Crystal record: Ba3NiRu2Ir3Sb4As2 (C2)

Ba3NiRu2Ir3Sb4As2 was modelled from BaRuIrAs2 (I-4m2) by replacing 33.3% of the Ru by Ni in an ordered pattern, then replacing 66.7% of the As by Sb in an ordered pattern.

How was it computed?
We optimised the atoms and lattice with plane-wave r2SCAN in our DFT code, keeping the symmetry. We then ran the hybrid HSE06 (our DFT code) on the result.

Computing times, on virtual CPUs of a shared AMD EPYC server
Method | k-points | One run
r2SCAN (our DFT code) | 6×6×6 | 3.1 min on 4 CPUs
r2SCAN (VASP) | 6×6×6 | not given
r2SCAN+rVV10 (our DFT code) | 6×6×6 | 3.3 min on 2 CPUs
HSE06 (our DFT code) | 6×6×6 | 2.7 min on 16 CPUs
One run is the wall time to compute the 15-atom cell from scratch, at fixed geometry with those k-points, plus any analysis of its bands, orbitals and charges, which differs between methods.

The properties listed below are for a state with no moment on Ni. HSE06 tends to make a metal's bands too wide and its moments too large, so a GGA is often nearer to measurement. The density of states is a broadened average over interpolated bands, and can be 20% or more from the value at the Fermi level itself. The k-mesh alone can make changes of about 3% in the density of states, so its trend here is hardly resolved.

Where are the atoms?
The crystal is monoclinic (C2). Its primitive cell in extended XYZ format, in Å:
15
Lattice="0 0 6.0879 -3.8465 -5.3171 -3.044 7.1643 -5.3148 3.044" pbc="T T T"
As 4.413 -9.058 3.046
As 3.681 -5.117 3.046
Sb -0.325 -5.603 3.029
Sb 2.114 -7.316 0.019
Sb 5.98 -6.859 6.107
Sb 1.255 -3.257 6.072
Ni 4.047 -7.088 1.683
Ru -0.839 -3.583 1.483
Ru 1.768 -5.277 4.527
Ba 3.29 -10.557 0.013
Ba 2.388 -1.772 3.033
Ba 4.804 -3.618 6.101
Ir 4.047 -7.088 4.407
Ir -0.866 -3.603 4.592
Ir 1.795 -5.258 1.548

What is known of its stability?
At 0 K, the machine-learned potential PET-OMat-S finds it unstable, with imaginary vibration in a supercell of 60 atoms (down to 40i cm⁻¹). Its r2SCAN energy of mixing from Ba3NiRu2Ir3As6 and Ba3NiRu2Ir3Sb6 in the F222 structure is +9 meV/atom.

What does the calculation predict?
Property | Method and value
Formation energy (eV/atom) | r2SCAN gives −0.616
Volume per atom (Å³) | r2SCAN gives 23.76
Density of states within 0.4 eV of E_F (states/eV per atom) | r2SCAN gives 0.56, HSE06 gives 0.44

It has no band gap in r2SCAN. It has none in HSE06 either.